Relaxed structures: Mg4SnSiO8

In Mg4SnSiO8, every Sn atom was replaced by Ti, Ge or Hf. Each began in the structure of Mg4SnSiO8, and the atoms and the lattice relaxed within its symmetry.

Mg4GeSiO8 (F-43m), held on the lattice of Mg4SnSiO8, relaxed in PBEsol (VASP):
{"group": "F-43m", "cell": {"a": 8.355}, "sites": [["Ge", "4a", 0, 0, 0], ["Mg", "16e", 0.1252, 0.1252, 0.6252], ["O", "16e", 0.1248, 0.1248, 0.8752], ["O", "16e", 0.1323, 0.1323, 0.3677], ["Si", "4c", 0.25, 0.25, 0.25]]}
